Te2SeO9 (P-3m1)

Te2SeO9 was modelled from W2MoO9 (P-3m1; itself made from WO3 by substitution) by replacing W by Te, then replacing Mo by Se.

Method
We optimised the atoms and lattice with plane-wave PBE in VASP, keeping the symmetry. We then ran LAK (VASP) on the result. For comparison we relaxed it with the machine-learned potential PET-OMat-S.

Computing times, on virtual CPUs of a shared server
Method | k-points | One run
PBE (VASP) | 8×8×5 | 63 s on 8 CPUs
LAK (VASP) | 8×8×5 | 5.1 min on 6 CPUs
PET-OMat-S | n/a | under 1 s on 1 CPU
One run is the wall time to compute the 12-atom cell from scratch, at fixed geometry with those k-points, plus any analysis of its bands, orbitals and charges, which differs between methods.

A machine-learned potential finds that this structure, once disturbed, distorts and gains at least 165 meV per atom. The density of states is a broadened average over interpolated bands, and can be 20% or more from the value at the Fermi level itself. The orbitals' densities at the program's own Fermi level add up to more than the PBE density of states. Two such values in three are over 10% too low, and some by half.

Structure
The crystal is trigonal (P-3m1). Its primitive cell in POSCAR format:
Te2SeO9
1.0
2.6806 -4.643 0
2.6806 4.643 0
0 0 6.5681
O Se Te
9 1 2
Direct
0.5 0.5 0.5
0.8382 0.6764 0.1598
0 0.5 0.5
0.1618 0.8382 0.8402
0.5 0 0.5
0.6764 0.8382 0.8402
0.8382 0.1618 0.1598
0.1618 0.3236 0.8402
0.3236 0.1618 0.1598
0 0 0
0.6667 0.3333 0.3277
0.3333 0.6667 0.6723

Stability
At 0 K, PET-OMat-S finds it unstable, with imaginary vibration at the zone centre (down to 205i cm⁻¹).

Properties
Property | Method and value
Formation energy (eV/atom) | PBE gives −0.368
Volume per atom (Å³) | PBE gives 13.62, PET-OMat-S gives 13.48
Density of states within 0.4 eV of E_F (states/eV per atom) | PBE gives 0.37, LAK gives 0.30

It has no band gap in PBE, and the states at the Fermi level are mainly O p.